Relaxed structures: Hf3ZrO8

In Hf3ZrO8, every O atom was replaced by S or Se. Each began in the structure of Hf3ZrO8, and the atoms and the lattice relaxed within its symmetry.

Hf3ZrO8 (P2/m), relaxed in r2SCAN:
{"group": "P2/m", "cell": {"a": 4.846, "b": 3.229, "c": 9.692, "beta": 90.07}, "sites": [["Hf", "1c", 0, 0, 0.5], ["Hf", "2n", 0.4999, 0.5, 0.2511], ["O", "2m", 0.3048, 0, 0.3482], ["O", "2m", 0.3069, 0, 0.8461], ["O", "2n", 0.1946, 0.5, 0.5972], ["O", "2n", 0.1959, 0.5, 0.0982], ["Zr", "1a", 0, 0, 0]]}

Hf3ZrO8 (P2/m), relaxed in PBEsol:
{"group": "P2/m", "cell": {"a": 4.836, "b": 3.217, "c": 9.671, "beta": 90.06}, "sites": [["Hf", "1c", 0, 0, 0.5], ["Hf", "2n", 0.4999, 0.5, 0.2508], ["O", "2m", 0.3049, 0, 0.3481], ["O", "2m", 0.3066, 0, 0.8464], ["O", "2n", 0.1946, 0.5, 0.5973], ["O", "2n", 0.1956, 0.5, 0.098], ["Zr", "1a", 0, 0, 0]]}

Hf3ZrS8 (P2/m), relaxed in r2SCAN (doubtful: two programs disagree under PBEsol):
{"group": "P2/m", "cell": {"a": 6.246, "b": 3.701, "c": 11.573, "beta": 90.03}, "sites": [["Hf", "1c", 0, 0, 0.5], ["Hf", "2n", 0.4996, 0.5, 0.7486], ["S", "2m", 0.3354, 0, 0.369], ["S", "2m", 0.3381, 0, 0.8665], ["S", "2n", 0.1636, 0.5, 0.6179], ["S", "2n", 0.1661, 0.5, 0.1194], ["Zr", "1a", 0, 0, 0]]}

Hf3ZrSe8 (P2/m), relaxed in r2SCAN:
{"group": "P2/m", "cell": {"a": 6.605, "b": 3.826, "c": 12.054, "beta": 90.02}, "sites": [["Hf", "1c", 0, 0, 0.5], ["Hf", "2n", 0.4997, 0.5, 0.7487], ["Se", "2m", 0.3399, 0, 0.3734], ["Se", "2m", 0.3427, 0, 0.8711], ["Se", "2n", 0.159, 0.5, 0.6225], ["Se", "2n", 0.1618, 0.5, 0.1238], ["Zr", "1a", 0, 0, 0]]}

Hf3ZrSe8 (P2/m), relaxed in PBEsol:
{"group": "P2/m", "cell": {"a": 6.602, "b": 3.749, "c": 11.795, "beta": 90.0}, "sites": [["Hf", "1c", 0, 0, 0.5], ["Hf", "2n", 0.4996, 0.5, 0.251], ["Se", "2m", 0.3451, 0, 0.6205], ["Se", "2m", 0.3479, 0, 0.122], ["Se", "2n", 0.1537, 0.5, 0.3711], ["Se", "2n", 0.1567, 0.5, 0.8701], ["Zr", "1a", 0, 0, 0]]}
